Relaxed structures: Ni3B

Films of Ni3B with (100) faces were cut to different thicknesses. Each has the bulk's composition, and bare surfaces. The in-plane lattice was held at the bulk's, and all atoms relaxed.

Ni3B (Cmcm), relaxed in PBEsol:
{"group": "Cmcm", "cell": {"a": 2.705, "b": 8.105, "c": 6.628}, "sites": [["B", "4c", 0, 0.2398, 0.25], ["Ni", "4c", 0, 0.0748, 0.75], ["Ni", "8f", 0, 0.3617, 0.5641]]}

The (100) surface of Ni3B (Cmcm), 4.1 Å film, relaxed in r2SCAN:
24
Lattice="8.0894 0 0 0 6.6427 0 0 0 15.7058" pbc="T T F"
Ni 6.886 0.228 6.517
Ni 6.886 3.093 6.517
Ni 1.204 3.549 6.517
Ni 1.204 6.415 6.517
Ni 4.736 1.661 6.615
Ni 3.354 4.982 6.615
B 1.908 1.661 6.734
B 6.182 4.982 6.734
Ni 3.003 0.461 7.853
Ni 0.249 1.661 7.853
B 6.239 1.661 7.853
Ni 3.003 2.861 7.853
Ni 5.086 3.782 7.853
B 1.85 4.982 7.853
Ni 7.841 4.982 7.853
Ni 5.086 6.182 7.853
B 1.908 1.661 8.972
B 6.182 4.982 8.972
Ni 4.736 1.661 9.091
Ni 3.354 4.982 9.091
Ni 6.886 0.228 9.189
Ni 6.886 3.093 9.189
Ni 1.204 3.549 9.189
Ni 1.204 6.415 9.189

The (100) surface of Ni3B (Cmcm), 4.1 Å film, relaxed in PBEsol:
24
Lattice="8.1048 0 0 0 6.628 0 0 0 15.7058" pbc="T T F"
Ni 6.901 0.234 6.524
Ni 6.901 3.08 6.524
Ni 1.204 3.548 6.524
Ni 1.204 6.394 6.524
Ni 4.745 1.657 6.62
Ni 3.36 4.971 6.62
B 1.908 1.657 6.747
B 6.197 4.971 6.747
Ni 3.011 0.457 7.853
Ni 0.248 1.657 7.853
B 6.253 1.657 7.853
Ni 3.011 2.857 7.853
Ni 5.094 3.771 7.853
B 1.852 4.971 7.853
Ni 7.857 4.971 7.853
Ni 5.094 6.171 7.853
B 1.908 1.657 8.959
B 6.197 4.971 8.959
Ni 4.745 1.657 9.086
Ni 3.36 4.971 9.086
Ni 6.901 0.234 9.182
Ni 6.901 3.08 9.182
Ni 1.204 3.548 9.182
Ni 1.204 6.394 9.182

The (100) surface of Ni3B (Cmcm), 5.4 Å film, relaxed in r2SCAN:
32
Lattice="8.0894 0 0 0 6.6427 0 0 0 17.0587" pbc="T T F"
Ni 6.903 0.256 6.453
Ni 6.903 3.065 6.453
Ni 1.187 3.578 6.453
Ni 1.187 6.386 6.453
B 2.026 1.661 6.611
B 6.063 4.982 6.611
Ni 4.648 1.661 6.702
Ni 3.441 4.982 6.702
B 6.292 1.661 7.693
B 1.798 4.982 7.693
Ni 0.453 1.661 7.76
Ni 7.637 4.982 7.76
Ni 2.923 0.442 7.87
Ni 2.923 2.879 7.87
Ni 5.167 3.764 7.87
Ni 5.167 6.2 7.87
Ni 6.968 0.442 9.188
Ni 6.968 2.879 9.188
Ni 1.122 3.764 9.188
Ni 1.122 6.2 9.188
Ni 4.497 1.661 9.299
Ni 3.592 4.982 9.299
B 2.247 1.661 9.366
B 5.843 4.982 9.366
Ni 0.604 1.661 10.356
B 6.071 1.661 10.448
B 2.019 4.982 10.448
Ni 7.486 4.982 10.356
Ni 2.858 0.256 10.605
Ni 2.858 3.065 10.605
Ni 5.232 3.578 10.605
Ni 5.232 6.386 10.605

The (100) surface of Ni3B (Cmcm), 5.4 Å film, relaxed in PBEsol:
32
Lattice="8.1048 0 0 0 6.628 0 0 0 17.0587" pbc="T T F"
Ni 6.921 0.275 6.478
Ni 6.921 3.039 6.478
Ni 1.183 3.589 6.478
Ni 1.183 6.353 6.478
B 2.028 1.657 6.621
B 6.077 4.971 6.621
Ni 4.648 1.657 6.691
Ni 3.457 4.971 6.691
B 6.27 1.657 7.724
B 1.835 4.971 7.724
Ni 0.465 1.657 7.778
Ni 7.639 4.971 7.778
Ni 2.932 0.434 7.869
Ni 2.932 2.88 7.869
Ni 5.173 3.748 7.869
Ni 5.173 6.194 7.869
Ni 6.985 0.434 9.19
Ni 6.985 2.88 9.19
Ni 1.12 3.748 9.19
Ni 1.12 6.194 9.19
B 2.218 1.657 9.335
Ni 4.518 1.657 9.281
Ni 3.587 4.971 9.281
B 5.887 4.971 9.335
Ni 0.596 1.657 10.368
B 6.081 1.657 10.438
B 2.024 4.971 10.438
Ni 7.509 4.971 10.368
Ni 2.869 0.275 10.581
Ni 2.869 3.039 10.581
Ni 5.236 3.589 10.581
Ni 5.236 6.353 10.581

The (100) surface of Ni3B (Cmcm), 6.8 Å film, relaxed in r2SCAN:
40
Lattice="8.0894 0 0 0 6.6427 0 0 0 18.4117" pbc="T T F"
Ni 6.893 0.235 6.474
Ni 6.893 3.086 6.474
Ni 1.197 3.556 6.474
Ni 1.197 6.408 6.474
B 2.04 1.661 6.646
B 6.05 4.982 6.646
Ni 4.658 1.661 6.691
Ni 3.432 4.982 6.691
B 6.295 1.661 7.722
B 1.794 4.982 7.722
Ni 0.424 1.661 7.784
Ni 7.666 4.982 7.784
Ni 2.953 0.455 7.905
Ni 2.953 2.866 7.905
Ni 5.137 3.776 7.905
Ni 5.137 6.188 7.905
Ni 6.954 0.404 9.206
B 1.933 1.661 9.206
Ni 4.77 1.661 9.206
Ni 6.954 2.917 9.206
Ni 1.135 3.726 9.206
Ni 3.32 4.982 9.206
B 6.157 4.982 9.206
Ni 1.135 6.238 9.206
Ni 2.953 0.455 10.506
Ni 2.953 2.866 10.506
Ni 5.137 3.776 10.506
Ni 5.137 6.188 10.506
Ni 0.424 1.661 10.628
Ni 7.666 4.982 10.628
B 6.295 1.661 10.689
B 1.794 4.982 10.689
Ni 4.658 1.661 11.721
Ni 3.432 4.982 11.721
B 2.04 1.661 11.766
B 6.05 4.982 11.766
Ni 6.893 0.235 11.938
Ni 6.893 3.086 11.938
Ni 1.197 3.556 11.938
Ni 1.197 6.408 11.938

The (100) surface of Ni3B (Cmcm), 6.8 Å film, relaxed in PBEsol:
40
Lattice="8.1048 0 0 0 6.628 0 0 0 18.4117" pbc="T T F"
Ni 6.907 0.238 6.495
Ni 6.907 3.076 6.495
Ni 1.198 3.552 6.495
Ni 1.198 6.39 6.495
B 2.033 1.657 6.672
Ni 4.669 1.657 6.697
Ni 3.436 4.971 6.697
B 6.072 4.971 6.672
B 6.299 1.657 7.741
B 1.805 4.971 7.741
Ni 0.41 1.657 7.795
Ni 7.695 4.971 7.795
Ni 2.965 0.453 7.913
Ni 2.965 2.861 7.913
Ni 5.14 3.767 7.913
Ni 5.14 6.175 7.913
Ni 6.965 0.393 9.206
B 1.93 1.657 9.206
Ni 4.778 1.657 9.206
Ni 6.965 2.921 9.206
Ni 1.139 3.707 9.206
Ni 3.326 4.971 9.206
B 6.175 4.971 9.206
Ni 1.139 6.235 9.206
Ni 2.965 0.453 10.499
Ni 2.965 2.861 10.499
Ni 5.14 3.767 10.499
Ni 5.14 6.175 10.499
Ni 0.41 1.657 10.617
Ni 7.695 4.971 10.617
B 6.299 1.657 10.671
B 1.805 4.971 10.671
B 2.033 1.657 11.74
Ni 4.669 1.657 11.714
Ni 3.436 4.971 11.714
B 6.072 4.971 11.74
Ni 6.907 0.238 11.917
Ni 6.907 3.076 11.917
Ni 1.198 3.552 11.917
Ni 1.198 6.39 11.917
